Relaxed structures: Li3OsO4

Films of Li3OsO4 with (010) faces were cut to different thicknesses. Each has the bulk's composition, and bare surfaces. Indices refer to the conventional cell of the ordered crystal (C2/m). On the cubic axes of the simpler crystal in which Li and Os aren't told apart, (010) is of the type {110}. The in-plane lattice was held at the bulk's, and all atoms relaxed.

Li3OsO4 (C2/m), spin-polarized, not the ground state, relaxed in PBEsol:
{"group": "C2/m", "cell": {"a": 9.807, "b": 2.897, "c": 5.051, "beta": 102.57}, "sites": [["Li", "2a", 0, 0, 0], ["Li", "4i", 0.2459, 0.5, 0.2263], ["O", "4i", 0.118, 0, 0.384], ["O", "4i", 0.1186, 0.5, 0.8522], ["Os", "2d", 0, 0.5, 0.5]]}

The (010) surface of Li3OsO4 (C2/m), 4.3 Å film, spin-polarized, not the ground state, relaxed in r2SCAN:
24
Lattice="5.0552 0.0142 0 -2.1086 9.523 0 0 0 15.897" pbc="T T F"
O 3.952 0.765 5.651
O -1.005 8.772 5.651
Os 2.528 0.007 6.3
Li 0.951 2.445 6.564
O 2.358 3.716 6.624
Li -1.054 4.762 6.616
O 0.589 5.821 6.624
Li 1.996 7.092 6.564
Li 0 0 7.948
O 1.596 0.811 7.948
Li 3.295 2.749 7.948
O -0.035 3.441 7.948
Os 1.473 4.769 7.948
O 2.981 6.097 7.948
Li -0.348 6.789 7.948
O 1.35 8.726 7.948
Li 0.951 2.445 9.333
O 2.358 3.716 9.273
Li -1.054 4.762 9.281
O 0.589 5.821 9.273
Li 1.996 7.092 9.333
Os 2.528 0.007 9.597
O 3.952 0.765 10.246
O -1.005 8.772 10.246

The (010) surface of Li3OsO4 (C2/m), 4.3 Å film, spin-polarized, not the ground state, relaxed in PBEsol:
24
Lattice="5.0513 0 0 -2.134 9.5717 0 0 0 15.897" pbc="T T F"
O 3.95 0.607 5.526
O -1.032 8.964 5.526
Os 2.526 0 6.305
Li 0.998 2.477 6.552
O 2.371 3.744 6.617
Li -1.067 4.786 6.596
O 0.546 5.828 6.617
Li 1.92 7.094 6.552
Li 0 0 7.948
O 1.601 0.779 7.948
Li 3.299 2.782 7.948
O -0.015 3.426 7.948
Os 1.459 4.786 7.948
O 2.932 6.146 7.948
Li -0.382 6.79 7.948
O 1.317 8.792 7.948
Li 0.998 2.477 9.345
O 2.371 3.744 9.279
Li -1.067 4.786 9.301
O 0.546 5.828 9.279
Li 1.92 7.094 9.345
Os 2.526 0 9.592
O 3.95 0.607 10.371
O -1.032 8.964 10.371

The (010) surface of Li3OsO4 (C2/m), 5.8 Å film, spin-polarized, not the ground state, relaxed in r2SCAN:
32
Lattice="5.0552 0.0142 0 -2.1086 9.523 0 0 0 17.3454" pbc="T T F"
O 3.699 0.923 5.356
O -0.753 8.614 5.356
Os 2.528 0.007 6.251
Li 1.004 2.387 6.622
Li -1.054 4.762 6.592
Li 1.943 7.151 6.622
O 2.405 3.65 6.676
O 0.542 5.888 6.676
O 1.693 0.94 7.795
O 1.254 8.597 7.795
O -0.04 3.512 7.946
Os 1.473 4.769 7.862
O 2.987 6.025 7.946
Li 3.383 2.525 7.986
Li -0.437 7.012 7.986
Li 0 0 8.232
Li -1.054 4.762 9.113
O 4.041 1.263 9.399
Li 0.618 2.251 9.359
Li 2.329 7.286 9.359
O -1.095 8.274 9.399
Os 2.528 0.007 9.483
O 2.308 3.835 9.55
O 0.638 5.702 9.55
O 1.596 1.126 10.669
Li 2.997 2.389 10.723
Li -0.051 7.148 10.723
O 1.35 8.411 10.669
Li 0 0 10.754
Os 1.473 4.769 11.094
O 0.301 3.852 11.989
O 2.645 5.685 11.989

The (010) surface of Li3OsO4 (C2/m), 7.2 Å film, spin-polarized, not the ground state, relaxed in r2SCAN:
40
Lattice="5.0552 0.0142 0 -2.1086 9.523 0 0 0 18.7939" pbc="T T F"
O 3.711 0.914 5.316
O -0.764 8.623 5.316
Os 2.528 0.007 6.187
Li 0.962 2.397 6.613
O 2.386 3.633 6.63
Li -1.054 4.762 6.633
O 0.561 5.905 6.63
Li 1.985 7.141 6.613
O 1.735 0.909 7.734
O 1.212 8.629 7.734
O -0.056 3.524 7.833
Os 1.473 4.769 7.787
O 3.003 6.013 7.833
Li 3.33 2.614 8.063
Li -0.384 6.923 8.063
Li 0 0 8.195
Os 2.528 0.007 9.397
O 4.08 1.209 9.397
Li 0.526 2.531 9.397
O 2.272 3.722 9.397
Li -1.054 4.762 9.397
O 0.674 5.815 9.397
Li 2.421 7.006 9.397
O -1.133 8.328 9.397
Li 0 0 10.599
Li 3.33 2.614 10.731
Li -0.384 6.923 10.731
O -0.056 3.524 10.961
Os 1.473 4.769 11.007
O 3.003 6.013 10.961
O 1.735 0.909 11.06
O 1.212 8.629 11.06
Li 0.962 2.397 12.181
O 2.386 3.633 12.164
Li -1.054 4.762 12.161
O 0.561 5.905 12.164
Li 1.985 7.141 12.181
Os 2.528 0.007 12.607
O 3.711 0.914 13.478
O -0.764 8.623 13.478

The (010) surface of Li3OsO4 (C2/m), 7.2 Å film, spin-polarized, not the ground state, relaxed in PBEsol:
40
Lattice="5.0513 0 0 -2.134 9.5717 0 0 0 18.7939" pbc="T T F"
O 3.694 0.916 5.307
O -0.777 8.656 5.307
Os 2.526 0 6.191
Li 0.968 2.399 6.625
O 2.379 3.646 6.639
Li -1.067 4.786 6.643
O 0.538 5.926 6.639
Li 1.95 7.173 6.625
O 1.752 0.9 7.736
O 1.165 8.671 7.736
O -0.066 3.539 7.829
Os 1.459 4.786 7.787
O 2.983 6.033 7.829
Li 3.32 2.604 8.074
Li -0.402 6.967 8.074
Li 0 0 8.22
Os 2.526 0 9.397
O 4.086 1.219 9.397
Li 0.516 2.541 9.397
O 2.249 3.75 9.397
Li -1.067 4.786 9.397
O 0.668 5.821 9.397
Li 2.402 7.031 9.397
O -1.169 8.352 9.397
Li 0 0 10.574
Li 3.32 2.604 10.72
Li -0.402 6.967 10.72
O -0.066 3.539 10.965
Os 1.459 4.786 11.006
O 2.983 6.033 10.965
O 1.752 0.9 11.057
O 1.165 8.671 11.057
Li 0.968 2.399 12.169
O 2.379 3.646 12.155
Li -1.067 4.786 12.151
O 0.538 5.926 12.155
Li 1.95 7.173 12.169
Os 2.526 0 12.602
O 3.694 0.916 13.487
O -0.777 8.656 13.487
